Relaxed structures: Ti2Ag

In Ti2Ag, every Ti atom was replaced by Nb, Hf or Ta. Each began in the structure of Ti2Ag, and the atoms and the lattice relaxed within its symmetry.

Ti2Ag (I4/mmm), relaxed in AM05 (VASP):
{"group": "I4/mmm", "cell": {"a": 2.892, "c": 11.91}, "sites": [["Ag", "2a", 0, 0, 0], ["Ti", "4e", 0, 0, 0.3283]]}

Ti2Ag (I4/mmm), relaxed in BEEF-vdW (VASP):
{"group": "I4/mmm", "cell": {"a": 2.932, "c": 12.227}, "sites": [["Ag", "2a", 0, 0, 0], ["Ti", "4e", 0, 0, 0.3264]]}

Ti2Ag (I4/mmm), relaxed in LAK (VASP):
{"group": "I4/mmm", "cell": {"a": 2.971, "c": 12.283}, "sites": [["Ag", "2a", 0, 0, 0], ["Ti", "4e", 0, 0, 0.3263]]}

Ti2Ag (I4/mmm), relaxed in optB88-vdW (CP2K):
{"group": "I4/mmm", "cell": {"a": 2.923, "c": 12.149}, "sites": [["Ag", "2a", 0, 0, 0], ["Ti", "4e", 0, 0, 0.3268]]}

Nb2Ag (I4/mmm), unstable to distortion according to a learned potential, relaxed in PBEsol (our DFT code):
{"group": "I4/mmm", "cell": {"a": 2.757, "c": 13.584}, "sites": [["Ag", "2a", 0, 0, 0], ["Nb", "4e", 0, 0, 0.3343]]}

Nb2Ag (I4/mmm), unstable to distortion according to a learned potential, relaxed in AM05 (VASP):
{"group": "I4/mmm", "cell": {"a": 2.765, "c": 13.584}, "sites": [["Ag", "2a", 0, 0, 0], ["Nb", "4e", 0, 0, 0.3344]]}

Nb2Ag (I4/mmm), unstable to distortion according to a learned potential, relaxed in BEEF-vdW (VASP):
{"group": "I4/mmm", "cell": {"a": 2.799, "c": 13.893}, "sites": [["Ag", "2a", 0, 0, 0], ["Nb", "4e", 0, 0, 0.3327]]}

Nb2Ag (I4/mmm), unstable to distortion according to a learned potential, relaxed in LAK (VASP):
{"group": "I4/mmm", "cell": {"a": 2.84, "c": 14.259}, "sites": [["Ag", "2a", 0, 0, 0], ["Nb", "4e", 0, 0, 0.3317]]}

Nb2Ag (I4/mmm), unstable to distortion according to a learned potential, relaxed in HSE06 (our DFT code):
{"group": "I4/mmm", "cell": {"a": 2.772, "c": 13.789}, "sites": [["Ag", "2a", 0, 0, 0], ["Nb", "4e", 0, 0, 0.3326]]}

Hf2Ag (I4/mmm), relaxed in AM05 (VASP):
{"group": "I4/mmm", "cell": {"a": 3.173, "c": 11.821}, "sites": [["Ag", "2a", 0, 0, 0], ["Hf", "4e", 0, 0, 0.3354]]}

Hf2Ag (I4/mmm), relaxed in BEEF-vdW (VASP):
{"group": "I4/mmm", "cell": {"a": 3.219, "c": 12.118}, "sites": [["Ag", "2a", 0, 0, 0], ["Hf", "4e", 0, 0, 0.3338]]}

Hf2Ag (I4/mmm), relaxed in HISS (our DFT code):
{"group": "I4/mmm", "cell": {"a": 3.22, "c": 12.03}, "sites": [["Ag", "2a", 0, 0, 0], ["Hf", "4e", 0, 0, 0.3344]]}

Hf2Ag (I4/mmm), relaxed in HSE06 (our DFT code):
{"group": "I4/mmm", "cell": {"a": 3.222, "c": 12.021}, "sites": [["Ag", "2a", 0, 0, 0], ["Hf", "4e", 0, 0, 0.3346]]}

Hf2Ag (I4/mmm), relaxed in optB88-vdW (CP2K):
{"group": "I4/mmm", "cell": {"a": 3.218, "c": 12.006}, "sites": [["Ag", "2a", 0, 0, 0], ["Hf", "4e", 0, 0, 0.3343]]}

Ta2Ag (I4/mmm), unstable to distortion according to a learned potential, relaxed in PBEsol (our DFT code):
{"group": "I4/mmm", "cell": {"a": 2.78, "c": 13.401}, "sites": [["Ag", "2a", 0, 0, 0], ["Ta", "4e", 0, 0, 0.3335]]}

Ta2Ag (I4/mmm), unstable to distortion according to a learned potential, relaxed in AM05 (VASP):
{"group": "I4/mmm", "cell": {"a": 2.777, "c": 13.387}, "sites": [["Ag", "2a", 0, 0, 0], ["Ta", "4e", 0, 0, 0.3335]]}

Ta2Ag (I4/mmm), unstable to distortion according to a learned potential, relaxed in BEEF-vdW (VASP):
{"group": "I4/mmm", "cell": {"a": 2.821, "c": 13.71}, "sites": [["Ag", "2a", 0, 0, 0], ["Ta", "4e", 0, 0, 0.332]]}

Ta2Ag (I4/mmm), unstable to distortion according to a learned potential, relaxed in LAK (VASP):
{"group": "I4/mmm", "cell": {"a": 2.835, "c": 14.031}, "sites": [["Ag", "2a", 0, 0, 0], ["Ta", "4e", 0, 0, 0.3309]]}

Ta2Ag (I4/mmm), unstable to distortion according to a learned potential, relaxed in HSE06 (our DFT code):
{"group": "I4/mmm", "cell": {"a": 2.788, "c": 13.71}, "sites": [["Ag", "2a", 0, 0, 0], ["Ta", "4e", 0, 0, 0.3319]]}

Hf2Ag (I4/mmm), held on the lattice of Ti2Ag, relaxed in r2SCAN (our DFT code):
{"group": "I4/mmm", "cell": {"a": 2.93, "c": 11.937}, "sites": [["Ag", "2a", 0, 0, 0], ["Hf", "4e", 0, 0, 0.3358]]}

Hf2Ag (I4/mmm), held on the lattice of Ti2Ag, relaxed in PBEsol (our DFT code):
{"group": "I4/mmm", "cell": {"a": 2.896, "c": 11.874}, "sites": [["Ag", "2a", 0, 0, 0], ["Hf", "4e", 0, 0, 0.3362]]}

Hf2Ag (I4/mmm), held on the lattice of Ti2Ag, relaxed in AM05 (VASP):
{"group": "I4/mmm", "cell": {"a": 2.892, "c": 11.912}, "sites": [["Ag", "2a", 0, 0, 0], ["Hf", "4e", 0, 0, 0.3362]]}

Hf2Ag (I4/mmm), held on the lattice of Ti2Ag, relaxed in BEEF-vdW (VASP):
{"group": "I4/mmm", "cell": {"a": 2.932, "c": 12.232}, "sites": [["Ag", "2a", 0, 0, 0], ["Hf", "4e", 0, 0, 0.3349]]}

Hf2Ag (I4/mmm), held on the lattice of Ti2Ag, relaxed in LAK (VASP):
{"group": "I4/mmm", "cell": {"a": 2.971, "c": 12.284}, "sites": [["Ag", "2a", 0, 0, 0], ["Hf", "4e", 0, 0, 0.3344]]}

Hf2Ag (I4/mmm), held on the lattice of Ti2Ag, relaxed in HSE06 (our DFT code):
{"group": "I4/mmm", "cell": {"a": 2.934, "c": 11.93}, "sites": [["Ag", "2a", 0, 0, 0], ["Hf", "4e", 0, 0, 0.3352]]}
